Relaxed structures: Cd4SSe3

In Cd4SSe3, every Cd atom was replaced by Mg, Zn or Hg. Each began in the structure of Cd4SSe3, and the atoms and the lattice relaxed within its symmetry.

Cd4SSe3 (Cm), relaxed in r2SCAN:
{"group": "Cm", "cell": {"a": 15.854, "b": 4.296, "c": 7.437, "beta": 117.97}, "sites": [["Cd", "2a", 0.0002, 0, 0.3317], ["Cd", "2a", 0.25, 0, 0.9086], ["Cd", "2a", 0.2554, 0.5, 0.4299], ["Cd", "2a", 0.4946, 0, 0.8299], ["S", "2a", 0.3115, 0, 0.6454], ["Se", "2a", 0.0601, 0, 0.728], ["Se", "2a", 0.0652, 0.5, 0.231], ["Se", "2a", 0.3113, 0.5, 0.1438]]}

Cd4SSe3 (Cm), relaxed in HSE06:
{"group": "Cm", "cell": {"a": 15.879, "b": 4.302, "c": 7.453, "beta": 117.99}, "sites": [["Cd", "2a", 0.0002, 0, 0.3319], ["Cd", "2a", 0.2504, 0, 0.9091], ["Cd", "2a", 0.255, 0.5, 0.4296], ["Cd", "2a", 0.4947, 0, 0.8296], ["S", "2a", 0.3115, 0, 0.6455], ["Se", "2a", 0.0603, 0, 0.7279], ["Se", "2a", 0.0648, 0.5, 0.2305], ["Se", "2a", 0.3114, 0.5, 0.1442]]}

Mg4SSe3 (Cm), relaxed in HSE06:
{"group": "Cm", "cell": {"a": 15.265, "b": 4.179, "c": 7.235, "beta": 118.27}, "sites": [["Mg", "2a", 0.0009, 0, 0.3325], ["Mg", "2a", 0.2511, 0, 0.9085], ["Mg", "2a", 0.2568, 0.5, 0.4322], ["Mg", "2a", 0.4949, 0, 0.8305], ["S", "2a", 0.3109, 0, 0.6451], ["Se", "2a", 0.0588, 0, 0.7265], ["Se", "2a", 0.0646, 0.5, 0.2307], ["Se", "2a", 0.3104, 0.5, 0.1423]]}

Hg4SSe3 (Cm), relaxed in HSE06:
{"group": "Cm", "cell": {"a": 15.993, "b": 4.324, "c": 7.485, "beta": 117.87}, "sites": [["Hg", "2a", 0.0002, 0, 0.3316], ["Hg", "2a", 0.2501, 0, 0.9093], ["Hg", "2a", 0.2549, 0.5, 0.4294], ["Hg", "2a", 0.4945, 0, 0.8292], ["S", "2a", 0.3115, 0, 0.6456], ["Se", "2a", 0.0605, 0, 0.7281], ["Se", "2a", 0.0649, 0.5, 0.2305], ["Se", "2a", 0.3116, 0.5, 0.1446]]}

Hg4SSe3 (Cm), held on the lattice of Cd4SSe3, relaxed in r2SCAN:
{"group": "Cm", "cell": {"a": 15.855, "b": 4.296, "c": 7.438, "beta": 117.97}, "sites": [["Hg", "2a", 0.2479, 0, 0.9065], ["Hg", "2a", 0.2579, 0.5, 0.4324], ["Hg", "2a", 0.4949, 0, 0.8329], ["Hg", "2a", 0.4997, 0.5, 0.3286], ["S", "2a", 0.3115, 0, 0.6465], ["Se", "2a", 0.0586, 0, 0.7257], ["Se", "2a", 0.0667, 0.5, 0.2331], ["Se", "2a", 0.3109, 0.5, 0.1424]]}

Hg4SSe3 (Cm), held on the lattice of Cd4SSe3, relaxed in HSE06:
{"group": "Cm", "cell": {"a": 15.879, "b": 4.302, "c": 7.453, "beta": 117.99}, "sites": [["Hg", "2a", 0, 0, 0.3306], ["Hg", "2a", 0.2499, 0, 0.909], ["Hg", "2a", 0.2556, 0.5, 0.4306], ["Hg", "2a", 0.4949, 0, 0.8298], ["S", "2a", 0.3115, 0, 0.6461], ["Se", "2a", 0.06, 0, 0.7272], ["Se", "2a", 0.0651, 0.5, 0.2306], ["Se", "2a", 0.3112, 0.5, 0.1444]]}
